Relaxed structures: GaScAl2O6

Biaxial strain was applied to GaScAl2O6 in the (0001) plane. Positive strain is tensile. Indices refer to the conventional cell of the ordered crystal (R3). The atoms and the rest of the lattice relaxed, so that the only stress is the imposed one.

GaScAl2O6 (R3), -0.75% biaxial strain in the (0001) plane, relaxed in PBEsol (Quantum ESPRESSO):
{"group": "R3", "cell": {"a": 4.948, "c": 13.428}, "sites": [["Al", "3a", 0, 0, 0.1487], ["Al", "3a", 0, 0, 0.3541], ["Ga", "3a", 0, 0, 0.8522], ["O", "9b", 0.0129, 0.6698, 0.4184], ["O", "9b", 0.056, 0.3699, 0.916], ["Sc", "3a", 0, 0, 0.642]]}

GaScAl2O6 (R3), -1.5% biaxial strain in the (0001) plane, relaxed in PBEsol (Quantum ESPRESSO):
{"group": "R3", "cell": {"a": 4.911, "c": 13.503}, "sites": [["Al", "3a", 0, 0, 0.6462], ["Al", "3a", 0, 0, 0.8509], ["Ga", "3a", 0, 0, 0.1486], ["O", "9b", 0.003, 0.679, 0.2482], ["O", "9b", 0.0195, 0.2973, 0.7507], ["Sc", "3a", 0, 0, 0.3574]]}

GaScAl2O6 (R3), -2.25% biaxial strain in the (0001) plane, relaxed in PBEsol (Quantum ESPRESSO):
{"group": "R3", "cell": {"a": 4.873, "c": 13.579}, "sites": [["Al", "3a", 0, 0, 0.1495], ["Al", "3a", 0, 0, 0.3535], ["Ga", "3a", 0, 0, 0.8506], ["O", "9b", 0.0118, 0.6695, 0.4185], ["O", "9b", 0.055, 0.3688, 0.9159], ["Sc", "3a", 0, 0, 0.6431]]}

GaScAl2O6 (R3), -2.25% biaxial strain in the (0001) plane, other dimensions held, relaxed in PBEsol (Quantum ESPRESSO):
{"group": "R3", "cell": {"a": 4.873, "c": 13.355}, "sites": [["Al", "3a", 0, 0, 0.1489], ["Al", "3a", 0, 0, 0.3537], ["Ga", "3a", 0, 0, 0.851], ["O", "9b", 0.0123, 0.6699, 0.4186], ["O", "9b", 0.0564, 0.369, 0.9163], ["Sc", "3a", 0, 0, 0.6418]]}
